Relaxed structures: Zn3Ta2O8

In Zn3Ta2O8, one Zn atom in 6 (site 2 of 2) was replaced by B, Sb or Au. All runs used one cell of 26 atoms, in which the atoms and the lattice relaxed.

B substituting for Zn (site 2 of 2) in Zn3Ta2O8 (C2/c), 1 in 6, spin-polarized, relaxed in HSE06:
26
Lattice="4.3162 -4.0665 -0.0708 4.3413 4.0931 -0.001 -4.1458 0.0587 8.6684" pbc="T T T"
B 5.711 -0.027 0.036
O 4.718 1.005 0.725
O 4.349 -3.212 0.884
O 6.546 -0.75 1.045
Ta 4.535 2.941 1
O 2.042 -0.963 1.141
Zn 3.269 -2.149 2.088
O 4.071 2.927 2.913
O 4.436 -0.877 2.98
Ta 1.977 3.005 3.15
O 2.31 -3.185 3.385
O 2.044 1.14 3.38
Zn 0.765 -0.183 4.244
Zn 3.566 0.292 4.284
O 2.298 -1.047 5.063
O 2.08 3.226 5.151
Ta 2.379 -2.893 5.384
O -0.053 0.983 5.571
O 4.618 1.191 5.601
Zn 1.303 2.052 6.567
O -2.166 1.087 7.385
Ta 0.074 -2.78 7.589
O 2.353 0.851 7.771
O 0.228 3.272 7.753
O 0.572 -0.881 8.064
Zn -1.032 0.18 8.601

B substituting for Zn (site 2 of 2) in Zn3Ta2O8 (C2/c), 1 in 6, spin-polarized, relaxed in PBEsol:
26
Lattice="4.3161 -4.0711 -0.0515 4.3108 4.0659 -0.0183 -4.1297 0.0356 8.61" pbc="T T T"
B 5.701 -0.025 0.022
O 4.715 0.957 0.683
O 4.387 -3.203 0.9
O 6.548 -0.749 1.02
Ta 4.462 2.908 0.986
O 2.025 -0.995 1.145
Zn 3.239 -2.178 2.077
O 4.405 -0.897 2.943
O 4.048 2.89 2.909
Ta 1.954 2.967 3.117
O 2.019 1.093 3.342
O 2.303 -3.193 3.39
Zn 0.761 -0.203 4.24
Zn 3.547 0.267 4.23
O 2.3 -1.037 5.087
O 2.056 3.189 5.115
Ta 2.378 -2.893 5.378
O -0.048 0.966 5.552
O 4.566 1.174 5.556
Zn 1.301 2.029 6.505
O -2.172 0.998 7.372
Ta 0.112 -2.835 7.554
O 2.388 0.84 7.69
O 0.199 3.232 7.656
O 0.605 -0.937 7.959
Zn -1.023 0.097 8.575

B substituting for Zn (site 2 of 2) in Zn3Ta2O8 (C2/c), 1 in 6, spin-polarized, relaxed in r2SCAN:
26
Lattice="4.2948 -4.0576 -0.063 4.3291 4.0945 -0.0244 -4.1454 0.021 8.6421" pbc="T T T"
B 5.681 -0.05 0.025
O 4.687 0.989 0.714
O 4.318 -3.204 0.875
O 6.522 -0.769 1.027
Ta 4.499 2.926 0.969
O 2.026 -0.974 1.132
Zn 3.24 -2.155 2.083
O 4.06 2.913 2.897
O 4.4 -0.873 2.954
Ta 1.966 2.989 3.135
O 2.018 1.115 3.347
O 2.285 -3.176 3.383
Zn 0.761 -0.204 4.234
Zn 3.55 0.301 4.246
O 2.303 -1.027 5.075
O 2.079 3.221 5.121
Ta 2.383 -2.879 5.383
O -0.029 0.977 5.56
O 4.588 1.202 5.557
Zn 1.348 2.044 6.537
O -2.183 1.07 7.372
Ta 0.017 -2.806 7.557
O 2.327 0.784 7.736
O 0.22 3.235 7.686
O 0.546 -0.925 8.02
Zn -1.064 0.125 8.561

Sb substituting for Zn (site 2 of 2) in Zn3Ta2O8 (C2/c), 1 in 6, spin-polarized, relaxed in HSE06:
26
Lattice="4.4759 -4.2393 0.1318 4.5688 4.3351 -0.0877 -4.2112 -0.2732 8.5289" pbc="T T T"
Zn 2.953 0.454 0.286
O 4.81 1.262 0.389
Ta 4.73 3.123 1.032
O 4.209 -3.527 1.06
O 2.777 2.492 1.307
O 2.037 -0.994 1.375
Zn 3.367 -2.219 2.26
O -0.131 -1.181 3.067
O 4.863 -1.126 3.097
Ta 2.289 2.925 3.127
O 2.438 -3.559 3.457
O 2.346 1.119 3.693
Zn 0.999 -0.283 4.343
Zn 3.882 0.092 4.337
O 2.532 -1.321 4.998
O 2.427 3.384 5.084
Ta 2.568 -3.184 5.417
O -0.013 0.968 5.488
O 5.051 1.086 5.531
Zn 1.375 2.194 6.226
O 2.865 1.199 6.997
O -2.295 0.999 7.295
O 0.399 3.283 7.533
Ta 0.099 -3.294 7.571
Sb 1.768 -0.445 8.057
O 0.016 -1.514 8.289

Sb substituting for Zn (site 2 of 2) in Zn3Ta2O8 (C2/c), 1 in 6, spin-polarized, relaxed in PBEsol:
26
Lattice="4.4475 -4.2351 0.142 4.5081 4.2989 -0.0405 -4.1152 -0.2211 8.5055" pbc="T T T"
Zn 2.951 0.333 0.183
O 4.745 1.2 0.532
O 4.36 -3.476 1.106
Ta 4.724 3.102 1.111
O 2.701 2.753 1.292
O 2.111 -1.033 1.388
Zn 3.408 -2.227 2.28
O -0.09 -1.214 3.095
O 4.809 -1.104 3.163
Ta 2.263 2.942 3.174
O 2.485 -3.508 3.478
O 2.335 1.098 3.62
Zn 1.004 -0.263 4.34
Zn 3.835 0.118 4.382
O 2.505 -1.272 5.094
O 2.416 3.367 5.126
Ta 2.57 -3.149 5.444
O 0.025 0.953 5.521
O 5.019 1.053 5.571
Zn 1.328 2.228 6.249
O 2.777 1.109 6.872
O -2.245 1.01 7.314
Ta 0.102 -3.258 7.571
O 0.391 3.253 7.592
O 0.022 -1.439 8.107
Sb 1.927 -0.387 8.143

Sb substituting for Zn (site 2 of 2) in Zn3Ta2O8 (C2/c), 1 in 6, spin-polarized, relaxed in r2SCAN:
26
Lattice="4.4764 -4.239 0.1135 4.5702 4.3349 -0.1012 -4.2418 -0.2701 8.4692" pbc="T T T"
Zn 2.964 0.456 0.291
O 4.825 1.26 0.381
Ta 4.745 3.121 1.021
O 4.226 -3.522 1.051
O 2.768 2.487 1.266
O 2.051 -0.986 1.37
Zn 3.361 -2.223 2.233
O 4.838 -1.114 3.043
O -0.142 -1.199 3.063
Ta 2.265 2.922 3.084
O 2.422 -3.559 3.398
O 2.311 1.11 3.645
Zn 0.989 -0.293 4.323
Zn 3.861 0.104 4.271
O 2.538 -1.313 4.947
O 2.414 3.383 5.043
Ta 2.557 -3.183 5.364
O 5.029 1.11 5.443
O -0.022 0.96 5.45
Zn 1.339 2.21 6.161
O 2.825 1.201 6.901
O -2.319 0.991 7.251
Ta 0.063 -3.285 7.497
O 0.356 3.284 7.456
Sb 1.749 -0.443 7.975
O -0.027 -1.501 8.218

Au substituting for Zn (site 2 of 2) in Zn3Ta2O8 (C2/c), 1 in 6, spin-polarized, relaxed in HSE06:
26
Lattice="4.4751 -4.3402 0.0122 4.3587 4.2184 -0.0616 -4.2069 -0.0169 8.7614" pbc="T T T"
O 4.371 1.209 0.777
O 4.029 -3.535 0.856
Ta 4.514 2.99 1.077
O 2.047 -1.046 1.267
O 2.332 2.815 1.364
Zn 3.284 -2.292 2.205
O -0.168 -1.067 3.091
O 4.652 -1.214 3.152
Ta 2.074 2.967 3.282
O 2.412 -3.504 3.495
O 2.219 1.132 3.681
Zn 3.713 0.057 4.32
Zn 0.891 -0.201 4.455
O 2.391 -1.274 5.13
O 2.171 3.392 5.236
Ta 2.523 -3.134 5.453
O -0.069 1.047 5.629
O 4.799 1 5.612
Zn 1.208 2.259 6.507
O 2.622 1.106 7.167
O -2.254 1.093 7.434
Ta 0.159 -3.133 7.62
O 0.333 3.39 7.833
O 0.24 -1.287 8.029
Au 2.113 -0.292 8.616
Zn -1.139 0.048 8.715

Au substituting for Zn (site 2 of 2) in Zn3Ta2O8 (C2/c), 1 in 6, spin-polarized, relaxed in PBEsol:
26
Lattice="4.4588 -4.3337 0.0075 4.3402 4.2094 -0.0687 -4.2023 -0.0187 8.7077" pbc="T T T"
O 4.359 1.179 0.782
O 4.088 -3.511 0.881
Ta 4.503 2.974 1.068
O 2.058 -1.056 1.254
O 2.31 2.81 1.327
Zn 3.27 -2.3 2.186
O 4.61 -1.211 3.127
O -0.172 -1.08 3.087
Ta 2.053 2.958 3.25
O 2.393 -3.497 3.458
O 2.196 1.112 3.632
Zn 3.681 0.051 4.283
Zn 0.875 -0.198 4.43
O 2.365 -1.257 5.113
O 2.158 3.381 5.204
Ta 2.498 -3.126 5.418
O -0.071 1.041 5.594
O 4.763 0.989 5.559
Zn 1.176 2.267 6.449
O 2.58 1.121 7.095
O -2.257 1.087 7.406
Ta 0.141 -3.133 7.583
O 0.31 3.369 7.772
O 0.225 -1.272 7.962
Au 2.123 -0.281 8.53
Zn -1.14 0.038 8.655

Au substituting for Zn (site 2 of 2) in Zn3Ta2O8 (C2/c), 1 in 6, spin-polarized, relaxed in r2SCAN:
26
Lattice="4.4781 -4.3402 -0.0041 4.3601 4.2166 -0.0764 -4.2402 -0.0156 8.6908" pbc="T T T"
O 4.386 1.187 0.785
O 4.079 -3.525 0.855
Ta 4.528 2.98 1.064
O 2.06 -1.048 1.251
O 2.326 2.797 1.32
Zn 3.284 -2.304 2.166
O 4.631 -1.209 3.101
O -0.18 -1.082 3.086
Ta 2.052 2.958 3.237
O 2.394 -3.501 3.436
O 2.183 1.116 3.626
Zn 3.691 0.065 4.245
Zn 0.876 -0.21 4.438
O 2.39 -1.259 5.089
O 2.163 3.389 5.19
Ta 2.509 -3.126 5.394
O 4.782 1.008 5.517
O -0.083 1.041 5.586
Zn 1.174 2.274 6.436
O 2.588 1.114 7.053
O -2.287 1.102 7.392
Ta 0.125 -3.128 7.544
O 0.286 3.38 7.746
O 0.181 -1.272 7.933
Au 2.086 -0.289 8.496
Zn -1.168 0.057 8.643
